Ba4ZnAg3Pb4 (Imm2)

This crystal was modelled from BaZnPb (P63/mmc) by replacing 75% of the Zn by Ag in an ordered pattern.

How was it computed?
VASP relaxed the cell in PBEsol, with PBE PAW potentials (Zn, Ag, Ba_sv_GW, Pb_d), a 520 eV cutoff, Gaussian smearing of 0.1 eV. A copy was also relaxed with the machine-learned potential SevenNet-l3i5.

Computing times, on virtual CPUs of a shared AMD EPYC server
Method | k-points | One run
PBEsol (VASP) | 7×7×7 | 4.5 min on 16 CPUs
r2SCAN (VASP) | 7×7×7 | 15 min on 16 CPUs
SevenNet-l3i5 | n/a | under 1 s on 1 CPU
One run is the wall time to compute the 12-atom cell from scratch, at fixed geometry with those k-points, plus any analysis of its bands, orbitals and charges, which differs between methods.

The density of states is a broadened average over interpolated bands, and can be 20% or more from the value at the Fermi level itself.

What does the calculation predict?
Method | Formation energy (eV/atom) | Volume per atom (Å³) | Bulk modulus (GPa) | Density of states within 0.4 eV of E_F (states/eV per atom)
PBEsol | −0.378 | 31.69 | n/a | 0.80
SevenNet-l3i5 | −0.443 | 34.65 | 32 | n/a

It has no band gap in PBEsol.

What is known of its stability?
At 0 K, SevenNet-l3i5 finds a vibration that is very soft or unstable. Its PBEsol energy of mixing from BaZnPb and BaAgPb in the P63/mmc structure is −3 meV/atom.

Where are the atoms?
The crystal is orthorhombic, Imm2 (No. 44), with a = 4.888 Å, b = 18.244 Å, c = 8.528 Å. Its sites are Ag 4d (0, 0.2547, 0.663), 2b (0, 1/2, 0.337); Zn 2a (0, 0, 0.335); Ba 4d (0, 0.1259, 0.990), 4d (0, 0.3733, 0.011); Pb 2b (1/2, 0, 0.174), 2a (0, 0, 0.661), 4d (0, 0.2381, 0.332).